Computed properties of Cr2Pd3Ir3 (Fmmm)

This crystal was built from CrIr3 (Pm-3m) by replacing 50% of the Ir by Co in an ordered pattern, then replacing Co by Pd.

How was it computed?
Structure relaxed by r2SCAN in a DFT program. Relaxed separately: PBEsol.

Computing times, on virtual CPUs of a shared AMD EPYC server
Method | k-points | One run
r2SCAN | 10×10×10 | 2.7 min on 2 CPUs
PBEsol | 10×10×10 | 1.7 min on 2 CPUs
PBEsol+DMFT (w2dynamics) | 8×8×8 | not given
One run is the wall time to compute the 8-atom cell from scratch, at fixed geometry with those k-points, plus any analysis of its bands, orbitals and charges, which differs between methods. DMFT's k-points and times are for primitive cells, which can have fewer atoms, and one run covers its bands and all the iterations of its loop.

r2SCAN tends to overstate a metal's moments. Bulk Cr2Pd3Ir3 was computed with parallel spins. At its relaxed geometry under PBEsol, the lower of two antiparallel starts ends about 45 meV per magnetic atom higher, and no other order was tried. That test may not hold for r2SCAN, which finds much larger moments.

Where are the atoms?
The crystal is orthorhombic (Fmmm). Its primitive cell in JSON:
{"lattice_angstrom": [[3.8341, 3.8477, 0.0], [0.0, 3.8477, -3.8383], [0.0, 3.8477, 3.8383]], "species": ["Cr", "Cr", "Pd", "Pd", "Pd", "Ir", "Ir", "Ir"], "fractional": [[0.0, 0.0, 0.0], [0.0, 0.5, 0.5], [0.0, 0.5, 0.0], [0.0, 0.0, 0.5], [0.5, 0.0, 0.0], [0.5, 0.5, 0.5], [0.5, 0.0, 0.5], [0.5, 0.5, 0.0]]}

What does the calculation predict?
Method | Formation energy (eV/atom) | Spin moment per atom (μB) | Volume per atom (Å³) | Bulk modulus (GPa)
r2SCAN | −0.051 | 0.52 | 14.16 | n/a
PBEsol | −0.013 | 0.43 | 13.70 | 270

It has no band gap in r2SCAN, and the states at the Fermi level are mainly Ir d, Cr d and Pd d. The hybrid HISS in a DFT program has no result, as its electronic state failed the program's own checks. The hybrid HSE06 in a DFT program has no result, as its electronic state failed the program's own checks. Dynamical mean-field theory (PBEsol+DMFT in w2dynamics; U = 4.5 eV and J = 0.7 eV on Cr d; U = 5.1 eV and J = 0.7 eV on Pd d) describes the paramagnet at 600 K. Such results depend on U and J. The paramagnet is a bad metal, in which d electrons of Cr scatter too strongly to form quasiparticles, so it has no mass enhancement. It has unscreened d moments of up to 2.6 μB.

What is known of its stability?
At 0 K, the machine-learned potential PET-OMat-S finds no imaginary vibration in a supercell of 64 atoms.